Relaxed structures: CuCdInO3

In CuCdInO3, every In atom was replaced by Al, Sc or Ga. Each began in the structure of CuCdInO3, and the atoms and the lattice relaxed within its symmetry.

CuCdInO3 (P3m1), unstable to distortion according to a learned potential, relaxed in PBEsol (VASP):
{"group": "P3m1", "cell": {"a": 3.298, "c": 7.752}, "sites": [["Cd", "1b", "1/3", "2/3", 0.0186], ["Cu", "1a", 0, 0, 0.307], ["In", "1c", "2/3", "1/3", 0.649], ["O", "1a", 0, 0, 0.816], ["O", "1b", "1/3", "2/3", 0.5162], ["O", "1c", "2/3", "1/3", 0.1933]]}

CuCdAlO3 (P3m1), unstable to distortion according to a learned potential, relaxed in PBEsol (VASP):
{"group": "P3m1", "cell": {"a": 2.944, "c": 8.397}, "sites": [["Al", "1c", "2/3", "1/3", 0.6518], ["Cd", "1b", "1/3", "2/3", 0.008], ["Cu", "1a", 0, 0, 0.3341], ["O", "1a", 0, 0, 0.7705], ["O", "1b", "1/3", "2/3", 0.5401], ["O", "1c", "2/3", "1/3", 0.1954]]}

CuCdScO3 (P3m1), unstable to distortion according to a learned potential, relaxed in PBEsol (VASP):
{"group": "P3m1", "cell": {"a": 3.223, "c": 7.707}, "sites": [["Cd", "1b", "1/3", "2/3", 0.0176], ["Cu", "1a", 0, 0, 0.3308], ["O", "1a", 0, 0, 0.7952], ["O", "1b", "1/3", "2/3", 0.5222], ["O", "1c", "2/3", "1/3", 0.1891], ["Sc", "1c", "2/3", "1/3", 0.6451]]}

CuCdGaO3 (P3m1), unstable to distortion according to a learned potential, relaxed in PBEsol (VASP):
{"group": "P3m1", "cell": {"a": 3.053, "c": 8.203}, "sites": [["Cd", "1b", "1/3", "2/3", 0.0085], ["Cu", "1a", 0, 0, 0.3251], ["Ga", "1c", "2/3", "1/3", 0.6522], ["O", "1a", 0, 0, 0.7878], ["O", "1b", "1/3", "2/3", 0.5359], ["O", "1c", "2/3", "1/3", 0.1905]]}

CuCdGaO3 (P3m1), held on the lattice of CuCdInO3, relaxed in r2SCAN (VASP):
{"group": "P3m1", "cell": {"a": 3.304, "c": 7.833}, "sites": [["Cd", "1b", "1/3", "2/3", 0.0027], ["Cu", "1a", 0, 0, 0.2916], ["Ga", "1c", "2/3", "1/3", 0.6518], ["O", "1a", 0, 0, 0.8091], ["O", "1b", "1/3", "2/3", 0.5585], ["O", "1c", "2/3", "1/3", 0.1863]]}

CuCdGaO3 (P3m1), held on the lattice of CuCdInO3, relaxed in PBEsol (VASP):
{"group": "P3m1", "cell": {"a": 3.298, "c": 7.752}, "sites": [["Cd", "1b", "1/3", "2/3", 0.0003], ["Cu", "1a", 0, 0, 0.2795], ["Ga", "1c", "2/3", "1/3", 0.6493], ["O", "1a", 0, 0, 0.8128], ["O", "1b", "1/3", "2/3", 0.5596], ["O", "1c", "2/3", "1/3", 0.1985]]}
